Cubic Bi2Si2O7 from first principles

Bi2Si2O7 was built from Bi2Sn2O7 (Fd-3m) by replacing Sn by Si.

Method
Structure relaxed by HSE06 in the program VASP. Relaxed separately: r2SCAN (VASP), the machine-learned potential MACE-MPA-0 and TM (VASP).

Computing times, on virtual CPUs of a shared Intel Xeon server
Method | k-points | One run
HSE06 (VASP) | 3×3×3 | 14 min on 16 CPUs
r2SCAN (VASP) | 4×4×4 | 4.4 min on 1 CPU
TM (VASP) | 4×4×4 | 2.8 min on 2 CPUs
mBJ (VASP) | 4×4×4 | 6.7 min on 1 CPU
r2SCANh (VASP) | 2×2×2 | 4.9 min on 4 CPUs
MACE-MPA-0 | n/a | under 1 s on 1 CPU
One run is the wall time to compute the 22-atom cell from scratch, at fixed geometry with those k-points, plus any analysis of its bands, orbitals and charges, which differs between methods. Semilocal runs correct the energies, forces and stresses of HSE06 (VASP) for a coarse k-mesh, and a single run's time leaves them out.

A machine-learned potential finds that this structure, once disturbed, distorts and gains at least 7 meV per atom. Spin-orbit coupling is left out of the properties listed below, though the crystal holds Bi. TM is Tao and Mo's meta-GGA, which comes from an expansion of the density matrix. TM typically makes a semiconductor's gap 1.0 eV too narrow. The HSE06 k-mesh is coarse, which can put its gap about 0.05 eV off.

Structure
{"space_group": "Fd-3m (No. 227, origin choice 1)", "abc_angstrom": [9.847, 9.847, 9.847], "angles": [90, 90, 90], "sites": [["O", "8a", 0, 0, 0], ["O", "48f", 0, 0, 0.3103], ["Si", "16d", 0.125, 0.125, 0.625], ["Bi", "16c", 0.125, 0.125, 0.125]]}

Si has 6 O at 1.85 Å; Bi has 8 O at 2.13 to 2.52 Å.

Properties
Band gap (eV): HSE06 gives 3.81, r2SCAN gives 3.11, TM gives 2.57
Formation energy (eV/atom): HSE06 gives −1.860, r2SCAN gives −2.007, MACE-MPA-0 gives −2.023, TM gives −1.999
Volume per atom (Å³): HSE06 gives 10.85, r2SCAN gives 10.95, MACE-MPA-0 gives 11.17, TM gives 11.01
Bulk modulus (GPa): MACE-MPA-0 gives 217
Harmonic-mean electron mass (m_e): r2SCAN gives 0.381, TM gives 0.371

In HSE06 the gap is indirect; the valence edge is mainly O p and Bi s; the conduction edge is mainly Bi p and O s.

Stability
At 0 K, MACE-MPA-0 finds it unstable, with imaginary vibration at the zone centre (down to 62i cm⁻¹).